Relaxed structures: Al3V3N8

In Al3V3N8, every V atom was replaced by As, Nb or Ta. Each began in the structure of Al3V3N8, and the atoms and the lattice relaxed within its symmetry.

Al3As3N8 (Pm), relaxed in PBEsol (VASP):
{"group": "Pm", "cell": {"a": 7.545, "b": 3.07, "c": 7.985, "beta": 116.37}, "sites": [["Al", "1a", 0.7595, 0, 0.1472], ["Al", "1a", 0.8372, 0, 0.5489], ["Al", "1b", 0.2212, 0.5, 0.8514], ["As", "1a", 0.391, 0, 0.2388], ["As", "1b", 0.15, 0.5, 0.462], ["As", "1b", 0.6161, 0.5, 0.7666], ["N", "1a", 0.0299, 0, 0.3352], ["N", "1a", 0.2583, 0, 0.9906], ["N", "1a", 0.6453, 0, 0.3062], ["N", "1a", 0.6927, 0, 0.6907], ["N", "1b", 0.3341, 0.5, 0.3407], ["N", "1b", 0.354, 0.5, 0.6953], ["N", "1b", 0.716, 0.5, 0.0102], ["N", "1b", 0.9948, 0.5, 0.6161]]}

Al3Nb3N8 (Pm), relaxed in PBEsol (VASP):
{"group": "Pm", "cell": {"a": 7.882, "b": 3.296, "c": 8.004, "beta": 117.13}, "sites": [["Al", "1a", 0.138, 0, 0.7688], ["Al", "1a", 0.5536, 0, 0.8434], ["Al", "1b", 0.8531, 0.5, 0.2063], ["N", "1a", 0.2974, 0, 0.6566], ["N", "1a", 0.3308, 0, 0.0245], ["N", "1a", 0.664, 0, 0.6752], ["N", "1a", 0.99, 0, 0.2534], ["N", "1b", 0.0116, 0.5, 0.7349], ["N", "1b", 0.3686, 0.5, 0.3548], ["N", "1b", 0.6192, 0.5, 0.9808], ["N", "1b", 0.716, 0.5, 0.3477], ["Nb", "1a", 0.2604, 0, 0.4074], ["Nb", "1b", 0.4555, 0.5, 0.1456], ["Nb", "1b", 0.7419, 0.5, 0.6005]]}

Al3Nb3N8 (Pm), held on the lattice of Al3V3N8, relaxed in PBEsol (VASP):
{"group": "Pm", "cell": {"a": 7.569, "b": 3.156, "c": 7.896, "beta": 116.78}, "sites": [["Al", "1a", 0.7805, 0, 0.1317], ["Al", "1a", 0.8317, 0, 0.5296], ["Al", "1b", 0.1882, 0.5, 0.8564], ["N", "1a", 0.0338, 0, 0.3356], ["N", "1a", 0.2191, 0, 0.9904], ["N", "1a", 0.647, 0, 0.2756], ["N", "1a", 0.6759, 0, 0.6524], ["N", "1b", 0.3558, 0.5, 0.7394], ["N", "1b", 0.3698, 0.5, 0.3882], ["N", "1b", 0.7669, 0.5, 0.0107], ["N", "1b", 0.9735, 0.5, 0.6132], ["Nb", "1a", 0.392, 0, 0.2553], ["Nb", "1b", 0.1541, 0.5, 0.4751], ["Nb", "1b", 0.6118, 0.5, 0.7464]]}
